Relaxed structures: Y2Cr2C3

In Y2Cr2C3, every C atom was replaced by B or Si. Each began in the structure of Y2Cr2C3, and the atoms and the lattice relaxed within its symmetry.

Y2Cr2C3 (C2/m), relaxed in r2SCAN:
{"group": "C2/m", "cell": {"a": 10.379, "b": 3.378, "c": 5.547, "beta": 105.61}, "sites": [["C", "2a", 0, 0, 0], ["C", "4i", 0.2127, 0.5, 0.7738], ["Cr", "4i", 0.157, 0, 0.8923], ["Y", "4i", 0.1051, 0.5, 0.3176]]}

Y2Cr2C3 (C2/m), relaxed in PBEsol:
{"group": "C2/m", "cell": {"a": 10.294, "b": 3.353, "c": 5.512, "beta": 105.85}, "sites": [["C", "2a", 0, 0, 0], ["C", "4i", 0.2137, 0.5, 0.7719], ["Cr", "4i", 0.1571, 0, 0.8905], ["Y", "4i", 0.1054, 0.5, 0.3172]]}

Y2Cr2B3 (C2/m), relaxed in PBEsol:
{"group": "C2/m", "cell": {"a": 10.334, "b": 3.788, "c": 5.537, "beta": 105.55}, "sites": [["B", "2a", 0, 0, 0], ["B", "4i", 0.1873, 0.5, 0.7908], ["Cr", "4i", 0.16, 0, 0.8857], ["Y", "4i", 0.101, 0.5, 0.3042]]}

Y2Cr2Si3 (C2/m), unstable to distortion according to a learned potential, relaxed in PBEsol:
{"group": "C2/m", "cell": {"a": 9.525, "b": 3.99, "c": 7.639, "beta": 117.0}, "sites": [["Cr", "4i", 0.2289, 0, 0.9169], ["Si", "2a", 0, 0, 0], ["Si", "4i", 0.2315, 0.5, 0.7364], ["Y", "4i", 0.0737, 0.5, 0.3118]]}

Y2Cr2B3 (C2/m), held on the lattice of Y2Cr2C3, relaxed in r2SCAN:
{"group": "C2/m", "cell": {"a": 10.379, "b": 3.379, "c": 5.546, "beta": 105.6}, "sites": [["B", "2a", 0, 0, 0], ["B", "4i", 0.2172, 0.5, 0.7736], ["Cr", "4i", 0.1573, 0, 0.8815], ["Y", "4i", 0.1003, 0.5, 0.322]]}

Y2Cr2B3 (C2/m), held on the lattice of Y2Cr2C3, relaxed in PBEsol:
{"group": "C2/m", "cell": {"a": 10.293, "b": 3.353, "c": 5.512, "beta": 105.85}, "sites": [["B", "2a", 0, 0, 0], ["B", "4i", 0.2239, 0.5, 0.7721], ["Cr", "4i", 0.1571, 0, 0.8752], ["Y", "4i", 0.0993, 0.5, 0.3243]]}
